Crystal record: SrLaPt2Zn2 (P-3m1)

SrLaPt2Zn2 was modelled from SrYPt2Zn2 (P-3m1) by replacing Y by La.

Our DFT code relaxed the cell in r2SCAN, with our DFT code's soft PAW datasets, plane waves to 500 eV, Gaussian smearing of 0.1 eV. A copy was also relaxed with PBEsol (our DFT code) and the machine-learned potential PET-OMat-S.

Computing times, on virtual CPUs of a shared AMD EPYC server
Method | k-points | One run
r2SCAN (our DFT code) | 9×9×5 | 39 s on 1 CPU
PBEsol (our DFT code) | 9×9×5 | 9 s on 1 CPU
revTPSS (VASP) | 9×9×5 | not given
HSE06 (our DFT code) | 7×7×4 | 37 s on 4 CPUs
PET-OMat-S | n/a | under 1 s on 1 CPU
One run is the wall time to compute the 6-atom cell from scratch, at fixed geometry with those k-points, plus any analysis of its bands, orbitals and charges, which differs between methods.

The density of states is a broadened average over interpolated bands, and can be 20% or more from the value at the Fermi level itself.

Property | Method and value
Formation energy (eV/atom) | r2SCAN gives −0.874, PBEsol gives −0.745, PET-OMat-S gives −0.810
Volume per atom (Å³) | r2SCAN gives 23.06, PBEsol gives 22.28, PET-OMat-S gives 23.50
Bulk modulus (GPa) | PBEsol gives 72, PET-OMat-S gives 59
Density of states at E_F (states/eV per atom) | r2SCAN gives 0.58, PBEsol gives 0.57
Shear modulus (GPa) | PBEsol gives 15, PET-OMat-S gives 16

It has no band gap in r2SCAN. It has none in HSE06 either. With 12×12×6 k-points in place of 9×9×5, r2SCAN gives a density of states at E_F of 0.65 states/eV per atom.

At 0 K, r2SCAN finds no imaginary vibration at the zone centre, though the hybrid HSE06 in our DFT code finds almost no stiffness against one strain.

The crystal is trigonal (P-3m1). Its primitive cell in JSON:
{"lattice_angstrom": [[4.4161, 0.0, 0.0], [-2.208, 3.8244, 0.0], [0.0, 0.0, 8.1916]], "species": ["Zn", "Zn", "Sr", "La", "Pt", "Pt"], "fractional": [[0.3333, 0.6667, 0.7441], [0.6667, 0.3333, 0.2559], [0.0, 0.0, 0.0], [0.0, 0.0, 0.5], [0.3333, 0.6667, 0.274], [0.6667, 0.3333, 0.726]]}